Relaxed structures: TaNb2W3

In TaNb2W3, every Nb atom was replaced by Ti or V. Each began in the structure of TaNb2W3, and the atoms and the lattice relaxed within its symmetry.

TaNb2W3 (Amm2), relaxed in r2SCAN (our DFT code):
{"group": "Amm2", "cell": {"a": 4.543, "b": 4.561, "c": 9.727}, "sites": [["Nb", "2a", 0, 0, 0.335], ["Nb", "2b", 0.5, 0, 0.1621], ["Ta", "2b", 0.5, 0, 0.8353], ["W", "2a", 0, 0, 0.0022], ["W", "2a", 0, 0, 0.662], ["W", "2b", 0.5, 0, 0.5033]]}

TaNb2W3 (Amm2), relaxed in PBEsol (our DFT code):
{"group": "Amm2", "cell": {"a": 4.518, "b": 4.535, "c": 9.648}, "sites": [["Nb", "2a", 0, 0, 0.3348], ["Nb", "2b", 0.5, 0, 0.1629], ["Ta", "2b", 0.5, 0, 0.8349], ["W", "2a", 0, 0, 0.0019], ["W", "2a", 0, 0, 0.6626], ["W", "2b", 0.5, 0, 0.5029]]}

TaNb2W3 (Amm2), relaxed in MS-PBEl (VASP):
{"group": "Amm2", "cell": {"a": 4.53, "b": 4.546, "c": 9.679}, "sites": [["Nb", "2a", 0, 0, 0.335], ["Nb", "2b", 0.5, 0, 0.1627], ["Ta", "2b", 0.5, 0, 0.835], ["W", "2a", 0, 0, 0.002], ["W", "2a", 0, 0, 0.6625], ["W", "2b", 0.5, 0, 0.5029]]}

TaNb2W3 (Amm2), relaxed in r2SCAN+SOC (our DFT code):
{"group": "Amm2", "cell": {"a": 4.549, "b": 4.561, "c": 9.72}, "sites": [["Nb", "2a", 0, 0, 0.335], ["Nb", "2b", 0.5, 0, 0.1622], ["Ta", "2b", 0.5, 0, 0.8353], ["W", "2a", 0, 0, 0.0021], ["W", "2a", 0, 0, 0.6621], ["W", "2b", 0.5, 0, 0.5033]]}

TaNb2W3 (Amm2), relaxed in HSE06 (our DFT code):
{"group": "Amm2", "cell": {"a": 4.527, "b": 4.542, "c": 9.736}, "sites": [["Nb", "2a", 0, 0, 0.335], ["Nb", "2b", 0.5, 0, 0.1615], ["Ta", "2b", 0.5, 0, 0.8355], ["W", "2a", 0, 0, 0.0027], ["W", "2a", 0, 0, 0.6617], ["W", "2b", 0.5, 0, 0.5036]]}

TaNb2W3 (Amm2), relaxed in LDA (SIESTA):
{"group": "Amm2", "cell": {"a": 4.493, "b": 4.509, "c": 9.588}, "sites": [["Nb", "2a", 0, 0, 0.3347], ["Nb", "2b", 0.5, 0, 0.1633], ["Ta", "2b", 0.5, 0, 0.8348], ["W", "2a", 0, 0, 0.0017], ["W", "2a", 0, 0, 0.6629], ["W", "2b", 0.5, 0, 0.5026]]}

TaTi2W3 (Amm2), relaxed in PBEsol (our DFT code):
{"group": "Amm2", "cell": {"a": 4.493, "b": 4.492, "c": 9.517}, "sites": [["Ta", "2b", 0.5, 0, 0.1617], ["Ti", "2a", 0, 0, 0.6654], ["Ti", "2b", 0.5, 0, 0.8392], ["W", "2a", 0, 0, 0.3409], ["W", "2a", 0, 0, 0.9959], ["W", "2b", 0.5, 0, 0.497]]}

TaTi2W3 (Amm2), relaxed in r2SCAN+SOC (our DFT code):
{"group": "Amm2", "cell": {"a": 4.535, "b": 4.52, "c": 9.574}, "sites": [["Ta", "2b", 0.5, 0, 0.1609], ["Ti", "2a", 0, 0, 0.6654], ["Ti", "2b", 0.5, 0, 0.8398], ["W", "2a", 0, 0, 0.3416], ["W", "2a", 0, 0, 0.9955], ["W", "2b", 0.5, 0, 0.4968]]}

TaTi2W3 (Amm2), relaxed in HSE06 (our DFT code):
{"group": "Amm2", "cell": {"a": 4.536, "b": 4.515, "c": 9.566}, "sites": [["Ta", "2b", 0.5, 0, 0.1594], ["Ti", "2a", 0, 0, 0.6654], ["Ti", "2b", 0.5, 0, 0.8418], ["W", "2a", 0, 0, 0.3425], ["W", "2a", 0, 0, 0.9945], ["W", "2b", 0.5, 0, 0.4964]]}

TaV2W3 (Amm2), relaxed in PBEsol (our DFT code):
{"group": "Amm2", "cell": {"a": 4.421, "b": 4.381, "c": 9.343}, "sites": [["Ta", "2b", 0.5, 0, 0.1666], ["V", "2a", 0, 0, 0.668], ["V", "2b", 0.5, 0, 0.8355], ["W", "2a", 0, 0, 0.3348], ["W", "2a", 0, 0, 0.997], ["W", "2b", 0.5, 0, 0.4981]]}

TaV2W3 (Amm2), relaxed in MS-PBEl (VASP):
{"group": "Amm2", "cell": {"a": 4.429, "b": 4.402, "c": 9.377}, "sites": [["Ta", "2b", 0.5, 0, 0.1667], ["V", "2a", 0, 0, 0.6677], ["V", "2b", 0.5, 0, 0.8353], ["W", "2a", 0, 0, 0.3349], ["W", "2a", 0, 0, 0.9974], ["W", "2b", 0.5, 0, 0.498]]}

TaV2W3 (Amm2), relaxed in r2SCAN+SOC (our DFT code):
{"group": "Amm2", "cell": {"a": 4.455, "b": 4.394, "c": 9.409}, "sites": [["Ta", "2b", 0.5, 0, 0.1665], ["V", "2a", 0, 0, 0.6677], ["V", "2b", 0.5, 0, 0.8367], ["W", "2a", 0, 0, 0.3349], ["W", "2a", 0, 0, 0.9971], ["W", "2b", 0.5, 0, 0.4971]]}

TaV2W3 (Amm2), relaxed in HSE06 (our DFT code):
{"group": "Amm2", "cell": {"a": 4.459, "b": 4.346, "c": 9.432}, "sites": [["Ta", "2b", 0.5, 0, 0.1671], ["V", "2a", 0, 0, 0.6679], ["V", "2b", 0.5, 0, 0.8376], ["W", "2a", 0, 0, 0.3342], ["W", "2a", 0, 0, 0.9976], ["W", "2b", 0.5, 0, 0.4957]]}

TaV2W3 (Amm2), relaxed in LDA (SIESTA):
{"group": "Amm2", "cell": {"a": 4.388, "b": 4.361, "c": 9.281}, "sites": [["Ta", "2b", 0.5, 0, 0.1666], ["V", "2a", 0, 0, 0.6683], ["V", "2b", 0.5, 0, 0.8348], ["W", "2a", 0, 0, 0.3346], ["W", "2a", 0, 0, 0.997], ["W", "2b", 0.5, 0, 0.4988]]}

TaV2W3 (Amm2), held on the lattice of TaNb2W3, relaxed in r2SCAN (our DFT code):
{"group": "Amm2", "cell": {"a": 4.544, "b": 4.561, "c": 9.727}, "sites": [["Ta", "2b", 0.5, 0, 0.835], ["V", "2a", 0, 0, 0.3331], ["V", "2b", 0.5, 0, 0.1607], ["W", "2a", 0, 0, 0.0039], ["W", "2a", 0, 0, 0.6633], ["W", "2b", 0.5, 0, 0.5039]]}

TaV2W3 (Amm2), held on the lattice of TaNb2W3, relaxed in PBEsol (our DFT code):
{"group": "Amm2", "cell": {"a": 4.518, "b": 4.535, "c": 9.648}, "sites": [["Ta", "2b", 0.5, 0, 0.8347], ["V", "2a", 0, 0, 0.3329], ["V", "2b", 0.5, 0, 0.162], ["W", "2a", 0, 0, 0.0037], ["W", "2a", 0, 0, 0.6636], ["W", "2b", 0.5, 0, 0.5031]]}

TaV2W3 (Amm2), held on the lattice of TaNb2W3, relaxed in r2SCAN+SOC (our DFT code):
{"group": "Amm2", "cell": {"a": 4.549, "b": 4.561, "c": 9.72}, "sites": [["Ta", "2b", 0.5, 0, 0.8348], ["V", "2a", 0, 0, 0.3331], ["V", "2b", 0.5, 0, 0.1609], ["W", "2a", 0, 0, 0.0037], ["W", "2a", 0, 0, 0.6634], ["W", "2b", 0.5, 0, 0.5041]]}

TaV2W3 (Amm2), held on the lattice of TaNb2W3, relaxed in HSE06 (our DFT code):
{"group": "Amm2", "cell": {"a": 4.527, "b": 4.542, "c": 9.734}, "sites": [["Ta", "2b", 0.5, 0, 0.8342], ["V", "2a", 0, 0, 0.3326], ["V", "2b", 0.5, 0, 0.1601], ["W", "2a", 0, 0, 0.0034], ["W", "2a", 0, 0, 0.6643], ["W", "2b", 0.5, 0, 0.5054]]}
